Relaxed structures from a DFT study of Cr on B's site in BP (F-43m); neutral

They can include metastable forms, forms that only their symmetry keeps from distorting, and reference structures, such as a clean host or a free molecule. Many lattices were held, and may come from another functional.

A supercell with the defect (31 B, 1 Cr and 32 P atoms, net moment 3 μB), relaxed in r2SCAN:
64
Lattice="0 9.0641 0 -9.0641 0 0 0 0 9.0641" pbc="T T T"
P -3.402 1.132 1.129
P -5.646 3.418 1.128
P -1.132 3.402 1.129
P -3.418 5.646 1.128
P -7.932 5.662 1.129
P -5.662 7.932 1.129
P -7.796 1.268 1.265
P -1.268 7.796 1.265
B -2.301 0.002 2.298
B -4.531 2.266 2.262
B -0.002 2.301 2.298
B -6.798 4.533 2.262
B -2.266 4.531 2.262
B -9.062 6.763 2.298
B -4.533 6.798 2.262
B -6.763 9.062 2.298
P -5.646 1.131 3.414
P -1.132 1.132 3.399
P -7.933 3.418 3.414
P -3.398 3.398 3.394
P -1.131 5.646 3.414
P -5.666 5.666 3.394
P -7.932 7.932 3.399
P -3.418 7.933 3.414
B -4.532 0 4.529
B 0 0 4.529
B -6.798 2.266 4.53
B -2.266 2.266 4.528
B -4.532 4.532 4.529
B 0 4.532 4.529
B -6.798 6.798 4.528
B -2.266 6.798 4.53
P -3.418 1.131 5.643
P -1.131 3.418 5.643
P -7.933 5.646 5.643
P -5.646 7.933 5.643
P -7.932 1.132 5.658
P -5.666 3.398 5.663
P -3.398 5.666 5.663
P -1.132 7.932 5.658
B -6.763 0.002 6.76
B -9.062 2.301 6.76
B -4.533 2.266 6.795
B -6.798 4.531 6.795
B -2.266 4.533 6.795
B -4.531 6.798 6.795
B -0.002 6.763 6.76
B -2.301 9.062 6.76
P -1.268 1.268 7.792
P -7.796 7.796 7.793
P -5.662 1.132 7.928
P -7.932 3.402 7.928
P -3.418 3.418 7.93
P -5.646 5.646 7.93
P -1.132 5.662 7.928
P -3.402 7.932 7.928
B -4.532 0 9.061
Cr 0 0 9.061
B -6.763 2.301 9.058
B -2.301 2.301 9.063
B -4.532 4.532 9.061
B 0 4.532 9.061
B -6.763 6.763 9.063
B -2.301 6.763 9.058

A supercell with the defect (107 B, 1 Cr and 108 P atoms, net moment 3 μB), relaxed in r2SCAN:
216
Lattice="0 13.5962 0 -13.5962 0 0 0 0 13.5962" pbc="T T T"
B -4.533 -0.001 0.001
B -2.284 2.293 -0.001
B -4.541 4.543 -0.001
B -6.801 6.796 0
B -2.266 6.798 -0.001
B -4.561 9.035 0.003
B -9.053 9.055 -0.001
B -0.001 9.063 0.001
B -11.304 11.312 -0.001
B -6.798 11.33 -0.001
B -2.333 11.264 -0.001
Cr -0.09 13.508 0.092
P -7.928 1.135 1.132
P -3.402 1.13 1.135
P -10.164 3.432 1.127
P -5.666 3.401 1.133
P -1.13 3.407 1.13
P -12.461 5.669 1.132
P -7.925 5.672 1.132
P -3.401 5.667 1.133
P -10.195 7.93 1.133
P -5.679 7.917 1.134
P -1.135 7.929 1.135
P -12.466 10.194 1.135
P -7.929 10.195 1.133
P -3.444 10.152 1.133
P -10.189 12.466 1.13
P -5.667 12.461 1.135
P -12.336 1.26 1.199
P -1.357 12.239 1.356
B -11.304 0.001 2.284
B -6.798 0.001 2.266
B -2.332 0 2.332
B -9.058 2.271 2.264
B -4.533 2.266 2.265
B 0.001 2.293 2.284
B -11.325 4.538 2.264
B -6.797 4.534 2.265
B -2.265 4.534 2.265
B -9.062 6.799 2.265
B -4.535 6.795 2.267
B 0.001 6.798 2.266
B -11.33 9.063 2.265
B -6.801 9.061 2.267
B -2.272 9.053 2.272
B -9.062 11.331 2.265
B -4.543 11.324 2.272
B 0 11.264 2.332
P -10.178 1.135 3.415
P -5.668 1.132 3.403
P -1.135 1.13 3.402
P -12.461 3.418 3.415
P -7.928 3.401 3.4
P -3.397 3.398 3.397
P -10.195 5.668 3.4
P -5.665 5.663 3.4
P -1.133 5.667 3.401
P -12.464 7.928 3.403
P -7.933 7.931 3.4
P -3.403 7.924 3.403
P -10.199 10.199 3.397
P -5.672 10.193 3.403
P -1.133 10.152 3.444
P -12.466 12.462 3.402
P -7.929 12.463 3.401
P -3.444 12.463 3.444
B -9.053 0.001 4.541
B -0.001 -0.001 4.533
B -11.327 2.269 4.533
B -6.797 2.268 4.532
B -2.265 2.266 4.533
B -9.062 4.534 4.53
B -4.531 4.531 4.531
B 0.001 4.543 4.541
B -11.328 6.799 4.532
B -6.798 6.798 4.532
B -2.267 6.795 4.535
B -9.065 9.065 4.531
B -4.534 9.062 4.534
B -11.33 11.331 4.533
B -6.801 11.329 4.535
B -2.272 11.324 4.543
B -0.003 9.035 4.561
B -4.561 13.594 4.561
P -12.462 1.134 5.664
P -7.926 1.134 5.669
P -3.403 1.132 5.668
P -10.194 3.402 5.664
P -5.664 3.399 5.664
P -1.133 3.401 5.666
P -12.462 5.67 5.669
P -7.93 5.666 5.665
P -3.4 5.663 5.665
P -10.197 7.932 5.664
P -5.666 7.93 5.666
P -1.134 7.917 5.679
P -12.464 10.193 5.668
P -7.933 10.196 5.665
P -3.403 10.193 5.672
P -10.195 12.463 5.666
P -5.679 12.462 5.679
P -1.135 12.461 5.667
B -11.327 0.002 6.795
B -6.801 0 6.801
B -2.266 0.001 6.798
B -13.594 2.269 6.795
B -9.06 2.27 6.794
B -4.532 2.268 6.797
B -11.327 4.536 6.794
B -6.796 4.533 6.796
B -2.265 4.534 6.797
B -9.063 6.8 6.796
B -4.532 6.798 6.798
B 0 6.796 6.801
B -11.328 9.064 6.797
B -6.798 9.065 6.798
B -2.267 9.061 6.801
B -9.062 11.331 6.797
B -4.535 11.329 6.801
B 0.001 11.33 6.798
P -10.191 1.136 7.924
P -5.669 1.134 7.926
P -1.132 1.135 7.928
P -12.461 3.405 7.924
P -7.929 3.401 7.929
P -3.4 3.401 7.928
P -10.195 5.667 7.929
P -5.665 5.666 7.93
P -1.132 5.671 7.925
P -12.462 7.928 7.926
P -7.93 7.932 7.93
P -3.4 7.931 7.933
P -10.195 10.196 7.928
P -5.665 10.196 7.933
P -1.133 10.195 7.929
P -12.461 12.464 7.928
P -7.925 12.464 7.925
P -3.401 12.463 7.929
B -9.044 0.003 9.044
B -13.593 4.552 9.044
B -13.592 0.004 9.058
B -4.541 0.001 9.053
B -11.324 2.272 9.053
B -6.794 2.27 9.06
B -2.264 2.271 9.058
B -9.061 4.535 9.061
B -4.53 4.534 9.062
B -11.327 6.802 9.06
B -6.796 6.8 9.063
B -2.265 6.799 9.062
B -9.062 9.066 9.062
B -4.531 9.065 9.065
B 0.001 9.055 9.053
B -11.325 11.332 9.058
B -6.797 11.331 9.062
B -2.265 11.331 9.062
P -12.455 1.141 10.181
P -7.924 1.136 10.191
P -3.415 1.135 10.178
P -10.194 3.403 10.194
P -5.664 3.402 10.194
P -1.127 3.431 10.165
P -12.461 5.672 10.191
P -7.929 5.667 10.195
P -3.4 5.668 10.195
P -10.194 7.932 10.194
P -5.664 7.932 10.197
P -1.134 7.93 10.195
P -12.461 10.182 10.179
P -7.928 10.196 10.195
P -3.398 10.199 10.199
P -10.165 12.469 10.165
P -5.666 12.463 10.195
P -1.13 12.466 10.189
B -11.278 0.012 11.278
B -6.795 0.002 11.327
B -2.284 0.001 11.304
B -13.584 2.319 11.277
B -9.053 2.272 11.324
B -4.533 2.269 11.327
B -11.324 4.543 11.324
B -6.794 4.536 11.327
B -2.264 4.538 11.325
B -13.594 6.801 11.327
B -9.06 6.802 11.327
B -4.532 6.799 11.328
B -11.327 9.063 11.327
B -6.797 9.064 11.328
B -2.265 9.063 11.33
B -9.058 11.332 11.325
B -4.533 11.331 11.33
B 0.001 11.312 11.304
P -1.199 1.259 12.338
P -12.338 12.398 12.338
P -10.181 1.141 12.455
P -5.664 1.134 12.462
P -12.455 3.415 12.455
P -7.924 3.405 12.461
P -3.415 3.418 12.461
P -10.191 5.672 12.461
P -5.669 5.67 12.462
P -1.132 5.669 12.461
P -12.462 7.933 12.462
P -7.926 7.928 12.462
P -3.404 7.928 12.464
P -10.179 10.182 12.461
P -5.668 10.193 12.464
P -1.135 10.194 12.466
P -7.928 12.464 12.461
P -3.402 12.461 12.466
B -9.058 0.004 13.592
B -11.277 2.32 13.584
B -6.795 2.269 13.594
B -13.592 4.538 13.592
B -9.044 4.552 13.593
B -11.327 6.801 13.594

A supercell with the defect (31 B, 1 Cr and 32 P atoms, net moment 3 μB), relaxed in HSE06 with r2SCAN's correction to the forces for the k-mesh:
64
Lattice="0 9.0329 0 -9.0329 0 0 0 0 9.0329" pbc="T T T"
B -2.293 2.295 0.002
B -6.738 6.74 0.002
P -3.392 1.126 1.13
P -5.627 3.406 1.128
P -1.13 3.389 1.13
P -7.906 5.641 1.13
P -3.409 5.624 1.128
P -5.644 7.903 1.13
P -7.761 1.272 1.272
P -1.274 7.759 1.274
B -2.295 0.003 2.295
B -4.514 2.259 2.256
B -0.002 2.295 2.293
B -6.774 4.518 2.256
B -2.257 4.517 2.257
B -9.03 6.738 2.295
B -4.516 6.776 2.257
B -6.737 9.031 2.293
P -5.628 1.125 3.408
P -1.13 1.126 3.392
P -7.908 3.405 3.408
P -3.388 3.384 3.388
P -5.649 5.645 3.388
P -1.128 5.624 3.409
P -7.906 7.903 3.392
P -3.409 7.905 3.409
B -9.032 0.001 4.515
B -4.515 0.002 4.515
B -6.774 2.259 4.515
B -2.256 2.259 4.514
B -9.031 4.518 4.515
B -4.515 4.518 4.515
B -6.774 6.777 4.514
B -2.257 6.776 4.516
P -7.905 1.127 5.643
P -3.408 1.125 5.628
P -5.648 3.385 5.648
P -1.128 3.406 5.627
P -7.908 5.625 5.628
P -3.388 5.645 5.649
P -5.627 7.905 5.627
P -1.13 7.903 5.644
B -6.735 0.005 6.735
B -9.028 2.298 6.735
B -0.002 6.74 6.737
B -2.293 9.031 6.737
B -4.515 2.259 6.774
B -6.774 4.518 6.774
B -2.256 4.518 6.774
B -4.514 6.777 6.774
P -1.271 1.271 7.762
P -7.762 7.762 7.762
P -5.643 1.127 7.905
P -7.905 3.39 7.905
P -3.408 3.405 7.908
P -5.628 5.625 7.908
P -1.13 5.641 7.906
P -3.392 7.903 7.906
Cr -9.029 0.004 9.03
B -4.515 0.001 9.032
B -6.735 2.298 9.028
B -9.032 4.518 9.032
B -4.515 4.518 9.031
B -2.295 6.738 9.03

A supercell with the defect (31 B, 1 Cr and 32 P atoms, net moment 3 μB), relaxed in PBEsol with r2SCAN's correction to the forces for the k-mesh:
64
Lattice="0 9.0421 0 -9.0421 0 0 0 0 9.0421" pbc="T T T"
B -4.521 0 0
B -2.298 2.298 0.007
B -4.518 4.524 0
B 0 4.522 0
B -6.744 6.744 0.007
P -3.397 1.128 1.132
P -5.634 3.408 1.131
P -1.132 3.392 1.132
P -7.914 5.645 1.132
P -3.406 5.636 1.131
P -5.65 7.91 1.132
P -1.242 7.8 1.242
P -7.778 1.264 1.279
B -2.288 0.007 2.288
B -4.52 2.261 2.26
B -0.007 2.298 2.298
B -6.781 4.522 2.26
B -2.259 4.523 2.259
B -9.036 6.754 2.288
B -4.519 6.784 2.259
B -6.744 9.035 2.298
P -5.634 1.128 3.413
P -1.132 1.128 3.397
P -7.914 3.408 3.413
P -3.391 3.389 3.391
P -1.131 5.636 3.406
P -5.653 5.651 3.391
P -7.914 7.91 3.397
P -3.406 7.911 3.406
B -4.518 0 4.518
B 0 0 4.521
B -6.782 2.26 4.523
B -2.26 2.261 4.52
B -4.521 4.521 4.521
B 0 4.524 4.518
B -6.781 6.783 4.52
B -2.259 6.784 4.519
P -3.413 1.128 5.634
P -1.131 3.408 5.634
P -7.914 5.63 5.634
P -5.634 7.911 5.634
P -7.916 1.126 5.652
P -5.655 3.387 5.655
P -3.391 5.651 5.653
P -1.132 7.91 5.65
B -6.75 0.002 6.749
B -9.04 2.293 6.75
B -0.007 6.744 6.744
B -2.298 9.036 6.744
B -4.523 2.26 6.782
B -6.782 4.519 6.782
B -2.26 4.522 6.781
B -4.52 6.783 6.781
P -1.279 1.264 7.779
P -7.779 7.763 7.779
P -5.652 1.126 7.916
P -7.916 3.39 7.916
P -3.413 3.408 7.914
P -5.634 5.63 7.914
P -1.132 5.645 7.914
P -3.397 7.91 7.914
Cr -9.018 0.024 9.019
B -6.749 2.293 9.04
B -2.288 6.754 9.035
